Relaxed structures: Mg7Sc

One point defect at a time was put into Mg7Sc: Sc vacancy; Mg interstitial. The perfect cell has 64 atoms. Its lattice was held, and the atoms relaxed.

Mg7Sc (Fm-3m), relaxed in r2SCAN:
{"group": "Fm-3m", "cell": {"a": 9.035}, "sites": [["Mg", "4b", 0, 0, 0.5], ["Mg", "24d", 0, 0.25, 0.25], ["Sc", "4a", 0, 0, 0]]}

Mg7Sc (Fm-3m), relaxed in PBEsol:
{"group": "Fm-3m", "cell": {"a": 9.003}, "sites": [["Mg", "4b", 0, 0, 0.5], ["Mg", "24d", 0, 0.25, 0.25], ["Sc", "4a", 0, 0, 0]]}

A neutral Sc vacancy in Mg7Sc (Fm-3m), 64-atom cell, relaxed in r2SCAN:
{"group": "Fm-3m", "cell": {"a": 18.071}, "sites": [["Mg", "8c", 0.25, 0.25, 0.25], ["Mg", "24e", 0, 0, 0.2513], ["Mg", "48h", 0, 0.1249, 0.1249], ["Mg", "48i", 0, 0.1251, 0.3749], ["Mg", "96k", 0.1248, 0.1248, 0.2501], ["Sc", "4b", 0, 0, 0.5], ["Sc", "24d", 0, 0.25, 0.25]]}

A neutral Sc vacancy in Mg7Sc (Fm-3m), 64-atom cell, relaxed in PBEsol:
{"group": "Fm-3m", "cell": {"a": 18.007}, "sites": [["Mg", "8c", 0.25, 0.25, 0.25], ["Mg", "24e", 0, 0, 0.2513], ["Mg", "48h", 0, 0.1251, 0.1251], ["Mg", "48i", 0, 0.1251, 0.3749], ["Mg", "96k", 0.1248, 0.1248, 0.2501], ["Sc", "4b", 0, 0, 0.5], ["Sc", "24d", 0, 0.25, 0.25]]}

A neutral Mg interstitial in Mg7Sc (Fm-3m), 64-atom cell, relaxed in r2SCAN:
{"group": "Immm", "cell": {"a": 12.778, "b": 12.778, "c": 18.071}, "sites": [["Mg", "2a", 0, 0, 0], ["Mg", "2b", 0, 0.5, 0.5], ["Mg", "2c", 0, 0, 0.5], ["Mg", "4e", 0.2454, 0.5, 0.5], ["Mg", "4f", 0.2294, 0.5, 0], ["Mg", "4i", 0, 0, 0.2511], ["Mg", "4j", 0, 0.5, 0.073], ["Mg", "4j", 0, 0.5, 0.2465], ["Mg", "8k", 0.25, 0.25, 0.25], ["Mg", "8l", 0, 0.2446, 0.2522], ["Mg", "8n", 0.249, 0.2529, 0.5], ["Mg", "16o", 0.1233, 0.1239, 0.3777], ["Mg", "16o", 0.1237, 0.1208, 0.1236], ["Mg", "16o", 0.125, 0.3752, 0.3732], ["Mg", "16o", 0.1384, 0.3558, 0.1322], ["Sc", "4g", 0, 0.2636, 0], ["Sc", "4h", 0, 0.254, 0.5], ["Sc", "8m", 0.2485, 0, 0.2517]]}

A neutral Mg interstitial in Mg7Sc (Fm-3m), 64-atom cell, relaxed in PBEsol:
{"group": "C2/m", "cell": {"a": 18.007, "b": 18.007, "c": 12.733, "beta": 135.0}, "sites": [["Mg", "2a", 0, 0, 0], ["Mg", "2b", 0, 0.5, 0], ["Mg", "2c", 0, 0, 0.5], ["Mg", "4e", 0.25, 0.25, 0], ["Mg", "4f", 0.25, 0.25, 0.5], ["Mg", "4g", 0, 0.2491, 0], ["Mg", "4h", 0, 0.2532, 0.5], ["Mg", "4h", 0, 0.4272, 0.5], ["Mg", "4i", 0.2298, 0.5, 0.7298], ["Mg", "4i", 0.2455, 0, 0.7454], ["Mg", "4i", 0.2489, 0, 0.9961], ["Mg", "4i", 0.249, 0, 0.5017], ["Mg", "8j", 0, 0.2477, 0.7555], ["Mg", "8j", 0.1233, 0.1223, 0.9995], ["Mg", "8j", 0.1233, 0.1223, 0.2471], ["Mg", "8j", 0.1238, 0.3765, 0.2447], ["Mg", "8j", 0.1239, 0.3765, 0.003], ["Mg", "8j", 0.1249, 0.1266, 0.7496], ["Mg", "8j", 0.125, 0.1267, 0.5003], ["Mg", "8j", 0.1384, 0.3677, 0.7823], ["Mg", "8j", 0.1384, 0.3677, 0.4945], ["Sc", "4i", 0, 0.5, 0.7365], ["Sc", "4i", 0.0001, 0, 0.2538], ["Sc", "8j", 0.2484, 0.2486, 0.2484]]}
